Relaxed structures: KLaSSe

Films of KLaSSe with (11-20) faces were cut to different thicknesses. Each has the bulk's composition, and bare surfaces. The in-plane lattice was held at the bulk's, and all atoms relaxed.

The (11-20) surface of KLaSSe (R3m), 4.3 Å film, relaxed in HSE06:
8
Lattice="7.9104 0.0144 0 -2.4104 7.1472 0 0 0 15.1558" pbc="T T F"
Se 1.7 1.659 6.387
K -1.215 3.647 6.493
S 3.864 5.5 6.627
La 1.629 7.131 7
La 2.835 3.557 8.156
S 5.069 1.926 8.528
K -0.01 0.073 8.663
Se 0.495 5.232 8.769

The (11-20) surface of KLaSSe (R3m), 4.3 Å film, relaxed in PBEsol:
8
Lattice="7.7884 -0.0004 0 -2.3865 7.0763 0 0 0 15.1558" pbc="T T F"
Se 1.656 1.67 6.42
K -1.204 3.61 6.498
S 3.809 5.407 6.66
La 1.591 7.049 6.936
La 2.785 3.511 8.22
S 5.002 1.869 8.496
K -0.011 0.072 8.658
Se 0.463 5.208 8.735

The (11-20) surface of KLaSSe (R3m), 4.3 Å film, relaxed in r2SCAN:
8
Lattice="7.8794 -0.0006 0 -2.4145 7.1594 0 0 0 15.1558" pbc="T T F"
Se 1.674 1.673 6.404
K -1.218 3.653 6.475
S 3.855 5.484 6.642
La 1.61 7.134 6.962
La 2.817 3.554 8.194
S 5.062 1.904 8.514
K -0.011 0.074 8.681
Se 0.467 5.253 8.752

The (11-20) surface of KLaSSe (R3m), 6.5 Å film, relaxed in HSE06:
12
Lattice="7.9104 0.0144 0 -2.4104 7.1472 0 0 0 17.3115" pbc="T T F"
Se 1.852 1.771 6.405
K 6.612 3.658 6.43
S 3.757 5.403 6.62
La 1.675 7.141 6.691
K 0.025 0.056 8.656
S 5.134 1.701 8.656
La 2.836 3.581 8.656
Se 0.377 5.405 8.656
La 1.675 7.141 10.62
S 3.757 5.403 10.692
Se 1.852 1.771 10.907
K 6.612 3.658 10.881

The (11-20) surface of KLaSSe (R3m), 6.5 Å film, relaxed in PBEsol:
12
Lattice="7.7884 -0.0004 0 -2.3865 7.0763 0 0 0 17.3115" pbc="T T F"
Se 1.802 1.755 6.439
K 6.512 3.598 6.474
S 3.704 5.336 6.646
La 1.636 7.065 6.686
K 0.021 0.055 8.656
S 5.051 1.666 8.656
La 2.783 3.538 8.656
Se 0.359 5.364 8.656
La 1.636 7.065 10.625
S 3.704 5.336 10.665
K 6.512 3.598 10.838
Se 1.802 1.755 10.872

The (11-20) surface of KLaSSe (R3m), 6.5 Å film, relaxed in r2SCAN:
12
Lattice="7.8794 -0.0006 0 -2.4145 7.1594 0 0 0 17.3115" pbc="T T F"
Se 1.825 1.771 6.411
K 6.589 3.636 6.438
S 3.745 5.408 6.62
La 1.652 7.148 6.675
K 0.023 0.054 8.656
S 5.121 1.698 8.656
La 2.816 3.582 8.656
Se 0.354 5.413 8.656
La 1.652 7.148 10.637
S 3.745 5.408 10.692
Se 1.825 1.771 10.901
K 6.589 3.636 10.874

The (11-20) surface of KLaSSe (R3m), 8.6 Å film, relaxed in HSE06:
16
Lattice="7.9104 0.0144 0 -2.4104 7.1472 0 0 0 19.4673" pbc="T T F"
Se 1.797 1.777 6.383
K 6.677 3.618 6.477
S 3.794 5.432 6.6
La 4.063 0.013 6.789
La 2.846 3.59 8.433
K 0.004 0.03 8.548
S 5.086 1.721 8.649
Se 0.42 5.412 8.666
Se 1.625 1.839 10.802
S 3.88 5.295 10.818
K -1.201 3.604 10.919
La 4.052 0.016 11.034
La 2.858 3.587 12.678
S 5 1.858 12.867
K 7.882 0.044 12.991
Se 0.591 5.35 13.084

The (11-20) surface of KLaSSe (R3m), 8.6 Å film, relaxed in PBEsol:
16
Lattice="7.7884 -0.0004 0 -2.3865 7.0763 0 0 0 19.4673" pbc="T T F"
Se 1.747 1.759 6.444
K 6.567 3.561 6.525
S 3.74 5.366 6.644
La 4.002 0.006 6.778
La 2.799 3.55 8.481
K 0.002 0.028 8.585
S 5.009 1.681 8.66
Se 0.4 5.368 8.671
Se 1.594 1.83 10.796
S 3.816 5.219 10.808
K -1.192 3.566 10.883
La 3.992 0.012 10.987
La 2.809 3.545 12.69
S 4.933 1.828 12.824
K 7.761 0.023 12.943
Se 0.554 5.297 13.023

The (11-20) surface of KLaSSe (R3m), 8.6 Å film, relaxed in r2SCAN:
16
Lattice="7.8794 -0.0006 0 -2.4145 7.1594 0 0 0 19.4673" pbc="T T F"
Se 1.77 1.773 6.394
K 6.641 3.607 6.471
S 3.784 5.43 6.604
La 4.05 0.007 6.76
La 2.827 3.589 8.447
K 0.002 0.028 8.572
S 5.076 1.713 8.643
Se 0.4 5.423 8.655
Se 1.607 1.843 10.813
S 3.869 5.293 10.824
K -1.205 3.608 10.895
La 4.034 0.009 11.02
La 2.843 3.586 12.708
S 4.992 1.85 12.864
K 7.849 0.027 12.996
Se 0.563 5.353 13.073

The (11-20) surface of KLaSSe (R3m), 10.8 Å film, relaxed in HSE06:
20
Lattice="7.9104 0.0144 0 -2.4104 7.1472 0 0 0 21.623" pbc="T T F"
Se 1.82 1.786 6.378
K 6.664 3.631 6.433
S 3.787 5.436 6.61
La 4.071 0.013 6.717
La 2.842 3.598 8.524
K 0.019 0.037 8.582
S 5.105 1.703 8.633
Se 0.403 5.428 8.628
La 4.075 0.016 10.812
Se 1.706 1.875 10.812
K 6.675 3.58 10.812
S 3.795 5.254 10.812
K 0.019 0.037 13.041
S 5.105 1.703 12.99
Se 0.403 5.428 12.995
La 2.842 3.598 13.099
La 4.071 0.013 14.906
S 3.787 5.436 15.013
Se 1.82 1.786 15.245
K 6.664 3.631 15.19

The (11-20) surface of KLaSSe (R3m), 10.8 Å film, relaxed in PBEsol:
20
Lattice="7.7884 -0.0004 0 -2.3865 7.0763 0 0 0 21.623" pbc="T T F"
Se 1.769 1.766 6.443
K 6.557 3.573 6.496
La 4.007 0.005 6.728
S 3.73 5.37 6.656
K 0.014 0.033 8.621
S 5.028 1.672 8.649
La 2.794 3.556 8.56
Se 0.385 5.379 8.653
La 4.016 0.013 10.812
Se 1.669 1.854 10.812
K 6.567 3.529 10.812
S 3.742 5.193 10.812
K 0.014 0.033 13.002
S 5.028 1.672 12.974
Se 0.385 5.379 12.97
La 2.794 3.556 13.063
La 4.007 0.005 14.895
S 3.73 5.37 14.967
K 6.557 3.573 15.127
Se 1.769 1.766 15.18

The (11-20) surface of KLaSSe (R3m), 10.8 Å film, relaxed in r2SCAN:
20
Lattice="7.8794 -0.0006 0 -2.4145 7.1594 0 0 0 21.623" pbc="T T F"
Se 1.793 1.784 6.384
K 6.633 3.613 6.433
S 3.775 5.437 6.605
La 4.054 0.006 6.692
La 2.824 3.597 8.525
K 0.015 0.034 8.596
S 5.095 1.698 8.626
Se 0.382 5.434 8.622
La 4.056 0.01 10.812
Se 1.687 1.874 10.812
K 6.642 3.571 10.812
S 3.789 5.263 10.812
K 0.015 0.034 13.027
S 5.095 1.698 12.997
Se 0.382 5.434 13.001
La 2.824 3.597 13.098
La 4.054 0.006 14.931
S 3.775 5.437 15.018
Se 1.793 1.784 15.239
K 6.633 3.613 15.19
